Mn7Pt15Zn6 (P-3m1)

The starting structure is that of TiPt3 (P-3m1), with Ti replaced by Mn, and the Pt on one of its sites replaced by Zn.

Method
VASP relaxed the atoms and the lattice in PBE, with PBE PAW potentials (Mn_pv, Zn, Pt), a 520 eV cutoff, Gaussian smearing of 0.1 eV and 6×6×2 k-points along the computed cell's own vectors. The spins are collinear and spin–orbit coupling is left out, so no moment has an orbital part. An atom's moment is the part within a sphere round it, so the atoms' moments needn't add up to the cell's. In a test, such moments on V to Ni lay typically 0.2 to 0.4 μB from measured ordered moments. In a test, a search of spin orders like the one below ended with antiparallel spins for three in four known antiferromagnets, and with parallel ones for seven in eight ferromagnets.

Computing times, on virtual CPUs of a shared Intel Xeon server
Method | k-points | Work | Runs | Total CPU time
PBE (VASP) | 6×6×2 | 1 cell of 28 atoms, relaxed | 4 | 7.4 h
A total includes any relaxation, mostly from another method's geometry, and further runs for band edges, spin states, other properties or references, whose cells and meshes can differ.

The PBE formation energy is against the pure elements, each relaxed by the same method, and has no fitted corrections. In a test on known compounds, such values lay typically 0.05 eV per atom from measured enthalpies, and over 0.18 in one case of ten. It doesn't show whether the crystal is stable against other compounds.

Results
Property | Method and value
Net spin moment of the 28-atom cell | PBE gives 28.02 μB
Formation energy | PBE gives −0.276 eV/atom
Volume | PBE gives 14.96 Å³ per atom

In PBE the state given has parallel spins, and no gap or one of under 0.1 eV. Its spins started with sizes of 4 μB on Mn. The crystal was first relaxed from a start with parallel spins, and two other patterns of signs were then tried at that geometry. The first state is the one given. The nearest other had antiparallel spins that don't cancel, with a net moment of 13.33 μB for this cell, and lay 5 meV per atom of Mn above it. So small a difference leaves the true order open. The relaxation kept the symmetry of the atoms and their starting spins. Any distortions of under 0.02 Å were then averaged out.

Structure
The crystal is trigonal (P-3m1). Its 28-atom cell in JSON:
{"lattice_angstrom": [[5.5315, 0.0, 0.0], [-2.7657, 4.7904, 0.0], [0.0, 0.0, 15.805]], "species": ["Mn", "Mn", "Mn", "Mn", "Mn", "Mn", "Mn", "Zn", "Zn", "Zn", "Zn", "Zn", "Zn", "Pt", "Pt", "Pt", "Pt", "Pt", "Pt", "Pt", "Pt", "Pt", "Pt", "Pt", "Pt", "Pt", "Pt", "Pt"], "fractional": [[0.0, 0.0, 0.7178], [0.6667, 0.3333, 0.855], [0.3333, 0.6667, 0.145], [0.0, 0.0, 0.2822], [0.6667, 0.3333, 0.4281], [0.0, 0.0, 0.0], [0.3333, 0.6667, 0.5719], [0.8329, 0.6657, 0.5704], [0.3343, 0.1671, 0.5704], [0.1671, 0.3343, 0.4296], [0.1671, 0.8329, 0.4296], [0.6657, 0.8329, 0.4296], [0.8329, 0.1671, 0.5704], [0.1672, 0.3345, 0.8546], [0.4996, 0.9993, 0.7054], [0.1672, 0.8328, 0.8546], [0.6655, 0.8328, 0.8546], [0.8328, 0.1672, 0.1454], [0.4996, 0.5004, 0.7054], [0.3345, 0.1672, 0.1454], [0.8328, 0.6655, 0.1454], [0.5004, 0.4996, 0.2946], [0.5004, 0.0007, 0.2946], [0.5, 0.0, 0.0], [0.9993, 0.4996, 0.2946], [0.0007, 0.5004, 0.7054], [0.5, 0.5, 0.0], [0.0, 0.5, 0.0]]}

Spin moments in μB, in the same order of atoms:
PBE: 3.67 3.83 3.83 3.67 3.44 3.75 3.44 −0.05 −0.05 −0.05 −0.05 −0.05 −0.05 0.12 0.16 0.12 0.12 0.12 0.16 0.12 0.12 0.16 0.16 0.08 0.16 0.16 0.08 0.08